Relaxed structures: GeCrTe3

In GeCrTe3, every Cr atom was replaced by V or Mo. Each began in the structure of GeCrTe3, and the atoms and the lattice relaxed within its symmetry.

GeCrTe3 (R-3), spin-polarized, relaxed in r2SCAN+rVV10:
{"group": "R-3", "cell": {"a": 6.874, "c": 20.772}, "sites": [["Cr", "6c", 0, 0, 0.1658], ["Ge", "6c", 0, 0, 0.4427], ["Te", "18f", 0.0029, 0.6328, 0.417]]}

GeCrTe3 (R-3), spin-polarized, relaxed in rVV10:
{"group": "R-3", "cell": {"a": 6.983, "c": 20.591}, "sites": [["Cr", "6c", 0, 0, 0.1655], ["Ge", "6c", 0, 0, 0.4407], ["Te", "18f", 0.0031, 0.6287, 0.4158]]}

GeVTe3 (R-3), spin-polarized, unstable to distortion according to a learned potential, relaxed in rVV10:
{"group": "R-3", "cell": {"a": 7.036, "c": 20.29}, "sites": [["Ge", "6c", 0, 0, 0.4398], ["Te", "18f", 0.0017, 0.369, 0.414], ["V", "6c", 0, 0, 0.1651]]}

GeMoTe3 (R-3), spin-polarized, unstable to distortion according to a learned potential, relaxed in rVV10:
{"group": "R-3", "cell": {"a": 7.107, "c": 20.145}, "sites": [["Ge", "6c", 0, 0, 0.439], ["Mo", "6c", 0, 0, 0.1656], ["Te", "18f", 0.0017, 0.633, 0.4125]]}

GeVTe3 (R-3), held on the lattice of GeCrTe3, spin-polarized, relaxed in r2SCAN+rVV10:
{"group": "R-3", "cell": {"a": 6.874, "c": 20.775}, "sites": [["Ge", "6c", 0, 0, 0.4425], ["Te", "18f", 0.0022, 0.3671, 0.416], ["V", "6c", 0, 0, 0.1655]]}

GeVTe3 (R-3), held on the lattice of GeCrTe3, spin-polarized, relaxed in rVV10:
{"group": "R-3", "cell": {"a": 6.983, "c": 20.597}, "sites": [["Ge", "6c", 0, 0, 0.4407], ["Te", "18f", 0.002, 0.632, 0.4142], ["V", "6c", 0, 0, 0.165]]}
